Crystal record: K3MnCl5 (I4/mcm)

This crystal was modelled from Cs3MnCl5 (I4/mcm) by replacing Cs by K.

How was it computed?
The geometry is from r2SCAN (500 eV cutoff) under symmetry constraints. Values from the hybrid HSE06 and PBEsol follow a separate relaxation.

Computing times, on virtual CPUs of a shared AMD EPYC server
Method | k-points | One run
r2SCAN | 4×4×4 | 88 s on 2 CPUs
PBEsol | 4×4×4 | 99 s on 1 CPU
r2SCAN+rVV10 | 4×4×4 | 42 s on 4 CPUs
HSE06 | 2×2×2 | 76 s on 2 CPUs
HISS | 2×2×2 | 74 s on 2 CPUs
PBEsol+DMFT (w2dynamics) | 4×4×4 | not given
One run is the wall time to compute the 18-atom cell from scratch, at fixed geometry with those k-points, plus any analysis of its bands, orbitals and charges, which differs between methods. Semilocal runs correct the energies, forces and stresses of HSE06 and HISS for a coarse k-mesh, and a single run's time leaves them out. DMFT's k-points and times are for primitive cells, which can have fewer atoms, and one run covers its bands and all the iterations of its loop.

The formation energy's elemental references include antiferromagnetic fcc Mn. The HSE06 k-mesh is coarse, which can put its gap about 0.05 eV off. Bulk K3MnCl5 was computed with parallel spins. At its relaxed geometry under PBEsol, one antiparallel start ends within 15 meV per magnetic atom, so the true order is left open.

Where are the atoms?
The crystal is tetragonal (I4/mcm). Its primitive cell in extended XYZ format, in Å:
18
Lattice="-4.2093 4.2093 7.1662 4.2093 -4.2093 7.1662 4.2093 4.2093 -7.1662" pbc="T T T"
Cl 0 0 0
Cl 0 0 7.166
Cl 5.495 1.286 -2.122
Cl -1.286 2.924 9.289
Cl 2.924 1.286 5.044
Cl 1.286 2.924 2.122
Cl -1.286 2.924 5.044
Cl 5.495 1.286 2.122
Cl 1.286 2.924 -2.122
Cl 2.924 1.286 9.289
Mn 0 4.209 3.583
Mn 4.209 0 3.583
K 0 0 3.583
K 0 0 10.749
K 1.348 5.557 0
K 2.861 -1.348 7.166
K 2.861 1.348 0
K 1.348 2.861 7.166

What does the calculation predict?
Band gap (eV): r2SCAN gives 3.88, HSE06 gives 5.30, PBEsol gives 2.54
Formation energy (eV/atom): r2SCAN gives −2.034, HSE06 gives −1.920, PBEsol gives −1.688
Spin moment per atom (μB): r2SCAN gives 0.56, HSE06 gives 0.56, PBEsol gives 0.56
Volume per atom (Å³): r2SCAN gives 28.22, HSE06 gives 29.58, PBEsol gives 27.47

In r2SCAN the valence edge is mainly Cl p and Mn d; the conduction edge is mainly Mn d. Dynamical mean-field theory (PBEsol+DMFT in w2dynamics; U = 6.8 eV and J = 0.76 eV on Mn d; a static U of 4 eV on Cl p) describes the paramagnet at 600 K. Such results depend on U and J, and a gap is typically 0.6 eV off. The paramagnet is an insulator, whose states are 32% Mn d just below the gap and 27% just above. It has a gap of about 5.4 eV and unscreened d moments of up to 4.8 μB.

What is known of its stability?
At 0 K, PBEsol finds a vibration that is very soft or unstable.